Relaxed structures: CaAlB3O7

One point defect at a time was put into CaAlB3O7: B vacancy (site 1 of 2); O vacancy (site 2 of 3). The perfect cell has 48 atoms. Its lattice was held, and the atoms relaxed.

CaAlB3O7 (Cmme), relaxed in r2SCAN+D3(BJ):
{"group": "Cmme", "cell": {"a": 7.926, "b": 11.701, "c": 4.359}, "sites": [["Al", "4c", 0, 0, 0], ["B", "4b", 0.25, 0, 0.5], ["B", "8m", 0, 0.1368, 0.4574], ["Ca", "4e", 0.25, 0.25, 0], ["O", "4g", 0, 0.25, 0.3283], ["O", "8m", 0, 0.1315, 0.7762], ["O", "16o", 0.1468, 0.073, 0.2995]]}

A neutral B vacancy (site 1 of 2) in CaAlB3O7 (Cmme), 48-atom cell, spin-polarized, relaxed in HSE06:
{"group": "I222", "cell": {"a": 7.96, "b": 8.737, "c": 11.69}, "sites": [["Al", "8k", 0.2483, 0.249, 0.5008], ["B", "2a", 0, 0, 0], ["B", "2b", 0, 0.5, 0.5], ["B", "2d", 0, 0.5, 0], ["B", "8k", 0.2489, 0.4789, 0.6354], ["B", "8k", 0.2494, 0.4788, 0.8632], ["Ca", "8k", 0.0054, 0.248, 0.753], ["O", "8k", 0.1037, 0.4008, 0.9275], ["O", "8k", 0.1039, 0.0992, 0.0733], ["O", "8k", 0.104, 0.401, 0.5724], ["O", "8k", 0.1059, 0.1092, 0.4162], ["O", "8k", 0.2443, 0.4154, 0.7491], ["O", "8k", 0.2481, 0.1383, 0.8694], ["O", "8k", 0.2484, 0.1372, 0.6305]]}

A neutral B vacancy (site 1 of 2) in CaAlB3O7 (Cmme), 48-atom cell, spin-polarized, relaxed in PBEsol:
{"group": "I222", "cell": {"a": 7.944, "b": 8.745, "c": 11.717}, "sites": [["Al", "8k", 0.2462, 0.2536, 0.4999], ["B", "2a", 0, 0, 0], ["B", "2c", 0, 0, 0.5], ["B", "2d", 0, 0.5, 0], ["B", "8k", 0.2488, 0.0223, 0.3649], ["B", "8k", 0.2489, 0.4771, 0.637], ["Ca", "8k", 0.0034, 0.2526, 0.2474], ["O", "8k", 0.1029, 0.1002, 0.0726], ["O", "8k", 0.1031, 0.1, 0.4277], ["O", "8k", 0.1033, 0.3998, 0.9263], ["O", "8k", 0.1057, 0.3891, 0.5863], ["O", "8k", 0.2406, 0.0866, 0.2517], ["O", "8k", 0.2462, 0.3621, 0.1309], ["O", "8k", 0.2478, 0.3631, 0.3682]]}

A neutral B vacancy (site 1 of 2) in CaAlB3O7 (Cmme), 48-atom cell, spin-polarized, relaxed in r2SCAN:
{"group": "I222", "cell": {"a": 7.959, "b": 8.735, "c": 11.717}, "sites": [["Al", "8k", 0.2475, 0.252, 0.4994], ["B", "2a", 0, 0, 0], ["B", "2c", 0, 0, 0.5], ["B", "2d", 0, 0.5, 0], ["B", "8k", 0.2488, 0.0214, 0.3645], ["B", "8k", 0.2494, 0.4782, 0.637], ["Ca", "8k", 0.0041, 0.2518, 0.2469], ["O", "8k", 0.1034, 0.1, 0.0723], ["O", "8k", 0.1035, 0.0998, 0.4277], ["O", "8k", 0.1036, 0.4, 0.9267], ["O", "8k", 0.1056, 0.3895, 0.5848], ["O", "8k", 0.243, 0.0853, 0.2512], ["O", "8k", 0.2477, 0.3618, 0.1307], ["O", "8k", 0.2477, 0.3631, 0.3692]]}

A neutral B vacancy (site 1 of 2) in CaAlB3O7 (Cmme), 48-atom cell, spin-polarized, relaxed in r2SCAN+D3(BJ):
{"group": "I222", "cell": {"a": 7.926, "b": 8.719, "c": 11.701}, "sites": [["Al", "8k", 0.2474, 0.252, 0.4994], ["B", "2a", 0, 0, 0], ["B", "2c", 0, 0, 0.5], ["B", "2d", 0, 0.5, 0], ["B", "8k", 0.2489, 0.0216, 0.3643], ["B", "8k", 0.2491, 0.4782, 0.6369], ["Ca", "8k", 0.0039, 0.2517, 0.247], ["O", "8k", 0.1033, 0.1, 0.4275], ["O", "8k", 0.1034, 0.1002, 0.0724], ["O", "8k", 0.1034, 0.3998, 0.9267], ["O", "8k", 0.1047, 0.3897, 0.5844], ["O", "8k", 0.2438, 0.0856, 0.2511], ["O", "8k", 0.2478, 0.3617, 0.1308], ["O", "8k", 0.2479, 0.3629, 0.369]]}

A neutral O vacancy (site 2 of 3) in CaAlB3O7 (Cmme), 48-atom cell, relaxed in HSE06:
47
Lattice="7.9597 0 0 3.9798 -5.8451 -4.3687 -3.9798 5.8451 -4.3687" pbc="T T T"
O 1.162 -0.854 -7.425
O 6.798 -0.854 -7.425
O 2.822 0.843 -7.396
O 5.138 0.843 -7.396
B 7.96 -1.6 -6.748
B 1.987 -0.006 -6.554
B 5.973 -0.006 -6.554
B 3.98 1.529 -6.614
B 3.98 -1.601 -6.37
B 0 1.592 -6.37
O 3.98 -2.929 -5.818
O 0 2.933 -5.835
O 2.808 -0.87 -5.694
O 5.151 -0.87 -5.694
O 1.161 0.848 -5.682
O 6.799 0.848 -5.682
O 7.96 -4.305 -5.363
O 7.96 -1.548 -5.354
O 3.98 4.307 -5.322
Al 3.98 0.068 -4.458
Al 7.96 -5.82 -4.362
Al 7.96 -0.016 -4.369
Ca 1.991 -2.919 -4.34
Ca 5.969 -2.919 -4.34
Ca -1.925 2.96 -4.346
Ca 1.925 2.96 -4.346
O 3.98 -4.315 -3.393
O 3.98 -1.492 -3.416
O 0 1.528 -3.398
O 0 4.31 -3.399
O 1.16 -0.871 -3.051
O 6.799 -0.871 -3.051
O 2.812 0.869 -3.081
O 5.148 0.869 -3.081
O 3.98 2.921 -2.956
O 7.96 -2.967 -2.823
B 3.98 1.598 -2.389
B 7.96 -1.62 -2.339
B 1.99 -0.001 -2.202
B 5.969 -0.001 -2.202
B 3.98 -1.57 -2.029
B 0 1.588 -2.004
O 2.821 -0.839 -1.33
O 5.138 -0.839 -1.33
O 1.163 0.85 -1.329
O 6.796 0.85 -1.329
Al 0 0.001 -0.002

A neutral O vacancy (site 2 of 3) in CaAlB3O7 (Cmme), 48-atom cell, relaxed in PBEsol:
47
Lattice="7.9441 0 0 3.972 -5.8587 -4.3724 -3.972 5.8587 -4.3724" pbc="T T T"
O 1.165 -0.86 -7.439
O 6.779 -0.86 -7.439
O 2.812 0.849 -7.408
O 5.132 0.849 -7.408
B 7.944 -1.609 -6.756
B 1.982 -0.007 -6.559
B 5.962 -0.007 -6.559
B 3.972 1.536 -6.625
B 3.972 -1.61 -6.372
B 0 1.6 -6.374
O 3.972 -2.936 -5.807
O 0 2.941 -5.826
O 2.796 -0.878 -5.692
O 5.148 -0.878 -5.692
O 1.164 0.853 -5.679
O 6.78 0.853 -5.679
O 7.944 -4.303 -5.363
O 7.944 -1.563 -5.356
O 3.972 4.305 -5.324
Al 3.972 0.078 -4.466
Al 7.944 -5.834 -4.368
Al 7.944 -0.017 -4.373
Ca 1.99 -2.922 -4.343
Ca 5.955 -2.922 -4.343
Ca -1.917 2.97 -4.345
Ca 1.917 2.97 -4.345
O 3.972 -4.314 -3.399
O 3.972 -1.502 -3.424
O 0 1.543 -3.404
O 0 4.309 -3.405
O 1.164 -0.878 -3.06
O 6.78 -0.878 -3.06
O 2.8 0.876 -3.089
O 5.144 0.876 -3.089
O 3.972 2.928 -2.973
O 7.944 -2.976 -2.839
B 3.972 1.606 -2.391
B 7.944 -1.629 -2.342
B 1.987 -0.001 -2.203
B 5.957 -0.001 -2.203
B 3.972 -1.578 -2.031
B 0 1.596 -2.004
O 2.81 -0.845 -1.324
O 5.134 -0.845 -1.324
O 1.167 0.855 -1.323
O 6.778 0.855 -1.323
Al 0 0.001 -0.003

A neutral O vacancy (site 2 of 3) in CaAlB3O7 (Cmme), 48-atom cell, relaxed in r2SCAN:
47
Lattice="7.9586 0 0 3.9793 -5.8586 -4.3676 -3.9793 5.8586 -4.3676" pbc="T T T"
O 1.165 -0.857 -7.429
O 6.794 -0.857 -7.429
O 2.818 0.845 -7.401
O 5.141 0.845 -7.401
B 7.959 -1.609 -6.747
B 1.986 -0.006 -6.553
B 5.972 -0.006 -6.553
B 3.979 1.539 -6.606
B 3.979 -1.609 -6.368
B 0 1.6 -6.368
O 3.979 -2.935 -5.81
O 0 2.94 -5.828
O 2.805 -0.872 -5.686
O 5.153 -0.872 -5.686
O 1.163 0.85 -5.675
O 6.796 0.85 -5.675
O 7.959 -4.312 -5.361
O 7.959 -1.555 -5.352
O 3.979 4.316 -5.321
Al 3.979 0.065 -4.455
Al 7.959 -5.833 -4.36
Al 7.959 -0.016 -4.369
Ca 1.99 -2.928 -4.338
Ca 5.969 -2.928 -4.338
Ca -1.924 2.968 -4.343
Ca 1.924 2.968 -4.343
O 3.979 -4.322 -3.393
O 3.979 -1.5 -3.415
O 0 1.535 -3.398
O 0 4.318 -3.398
O 1.163 -0.873 -3.057
O 6.795 -0.873 -3.057
O 2.809 0.871 -3.087
O 5.15 0.871 -3.087
O 3.979 2.928 -2.961
O 7.959 -2.974 -2.829
B 3.979 1.606 -2.388
B 7.959 -1.628 -2.339
B 1.99 -0.001 -2.201
B 5.969 -0.001 -2.201
B 3.979 -1.579 -2.028
B 0 1.596 -2.004
O 2.818 -0.841 -1.323
O 5.141 -0.841 -1.323
O 1.166 0.852 -1.323
O 6.792 0.852 -1.323
Al 0 0.001 -0.002

A neutral O vacancy (site 2 of 3) in CaAlB3O7 (Cmme), 48-atom cell, relaxed in r2SCAN+D3(BJ):
47
Lattice="7.9257 0 0 3.9629 -5.8506 -4.3594 -3.9629 5.8506 -4.3594" pbc="T T T"
O 1.161 -0.856 -7.417
O 6.764 -0.856 -7.417
O 2.804 0.845 -7.389
O 5.121 0.845 -7.389
B 7.926 -1.607 -6.736
B 3.963 1.538 -6.592
B 1.978 -0.006 -6.541
B 5.948 -0.006 -6.541
B 3.963 -1.607 -6.354
B 0 1.598 -6.355
O 3.963 -2.931 -5.796
O 0 2.936 -5.814
O 2.792 -0.871 -5.673
O 5.134 -0.871 -5.673
O 1.16 0.85 -5.662
O 6.766 0.85 -5.662
O 7.926 -4.304 -5.351
O 7.926 -1.555 -5.342
O 3.963 4.308 -5.311
Al 7.926 -5.825 -4.352
Al 7.926 -0.016 -4.36
Al 3.963 0.066 -4.447
Ca 1.981 -2.924 -4.33
Ca 5.944 -2.924 -4.33
Ca -1.919 2.963 -4.336
Ca 1.919 2.963 -4.336
O 3.963 -4.315 -3.387
O 3.963 -1.499 -3.409
O 0 1.535 -3.392
O 0 4.311 -3.392
O 1.16 -0.872 -3.053
O 6.766 -0.872 -3.053
O 2.795 0.87 -3.085
O 5.13 0.87 -3.085
O 3.963 2.924 -2.959
O 7.926 -2.97 -2.825
B 3.963 1.605 -2.386
B 7.926 -1.626 -2.336
B 1.982 -0.001 -2.197
B 5.944 -0.001 -2.197
B 3.963 -1.577 -2.023
B 0 1.595 -1.999
O 2.805 -0.84 -1.319
O 5.121 -0.84 -1.319
O 1.163 0.852 -1.319
O 6.762 0.852 -1.319
Al 0 0.002 -0.002
